Orthorhombic In3Al4GaAs8 from first principles

In3Al4GaAs8 was derived from In3Ga5As8 (Amm2; itself made from GaAs by substitution) by replacing 80% of the Ga by Al in an ordered pattern.

Method
GPAW relaxed the cell in LDA, with GPAW's LDA PAW data sets, plane waves to 550 eV, Gaussian smearing of 0.02 eV. That geometry also served for the hybrid HSE03 (VASP). A copy was also relaxed with the machine-learned potential PET-OMAD-S.

Computing times, on virtual CPUs of a shared server
Method | k-points | One run
LDA (GPAW) | 6×3×3 | 3.4 min on 2 CPUs
r2SCAN (VASP) | 6×3×3 | not given
HSE03 (VASP) | 4×2×2 | not given
PET-OMAD-S | n/a | under 1 s on 1 CPU
One run is the wall time to compute the 16-atom cell from scratch, at fixed geometry with those k-points, plus any analysis of its bands, orbitals and charges, which differs between methods.

Structure
The crystal is orthorhombic (Amm2). Its primitive cell in POSCAR format:
In3Al4GaAs8
1.0
-4.0859 0 0
0 8.1686 -5.7607
0 -8.1686 -5.7607
Al Ga As In
4 1 8 3
Direct
0.5 0.1173 0.8716
0.5 0.3818 0.6293
0.5 0.6293 0.3818
0.5 0.8716 0.1173
0 0.7496 0.7496
0.5 0.3602 0.8657
0 0.5133 0.2642
0.5 0.6285 0.6285
0 0.7567 0.9962
0.5 0.8657 0.3602
0 0.9962 0.7567
0.5 0.1147 0.1147
0 0.2642 0.5133
0 0.0007 0.4992
0 0.2509 0.2509
0 0.4992 0.0007

Properties
Property | Method and value
Band gap (eV) | LDA gives 0.78, HSE03 gives 1.65
Formation energy (eV/atom) | LDA gives −0.343, PET-OMAD-S gives −0.316
Volume per atom (Å³) | LDA gives 24.03, PET-OMAD-S gives 24.74
Bulk modulus (GPa) | PET-OMAD-S gives 61
Harmonic-mean electron mass (m_e) | LDA gives 0.063
Harmonic-mean hole mass (m_e) | LDA gives 0.13

In LDA the gap is direct; the valence edge is mainly As p. The tight-binding model GFN1-xTB has no result, as it failed a test of convergence.

Stability
At 0 K, PET-OMAD-S finds no imaginary vibration in a supercell of 64 atoms.